Relaxed structures: MnGa

One point defect at a time was put into MnGa: Mn vacancy; Ga-on-Mn antisite. The perfect cell has 32 atoms. Its lattice was held, and the atoms relaxed.

A neutral Mn vacancy in MnGa (P4/mmm), 32-atom cell, spin-polarized, relaxed in PBEsol (Quantum ESPRESSO):
{"group": "I4/mmm", "cell": {"a": 7.555, "c": 14.307}, "sites": [["Ga", "16n", 0, 0.2473, 0.377], ["Ga", "16n", 0, 0.2511, 0.1256], ["Mn", "2a", 0, 0, 0], ["Mn", "4c", 0, 0.5, 0], ["Mn", "4d", 0, 0.5, 0.25], ["Mn", "4e", 0, 0, 0.2497], ["Mn", "8f", 0.25, 0.25, 0.25], ["Mn", "8h", 0.249, 0.249, 0]]}

A neutral Ga-on-Mn antisite in MnGa (P4/mmm), 32-atom cell, spin-polarized, relaxed in PBEsol (Quantum ESPRESSO):
{"group": "I4/mmm", "cell": {"a": 7.555, "c": 14.307}, "sites": [["Ga", "2b", 0, 0, 0.5], ["Ga", "16n", 0, 0.2506, 0.1235], ["Ga", "16n", 0, 0.2544, 0.3692], ["Mn", "2a", 0, 0, 0], ["Mn", "4c", 0, 0.5, 0], ["Mn", "4d", 0, 0.5, 0.25], ["Mn", "4e", 0, 0, 0.245], ["Mn", "8f", 0.25, 0.25, 0.25], ["Mn", "8h", 0.2402, 0.2402, 0.5]]}
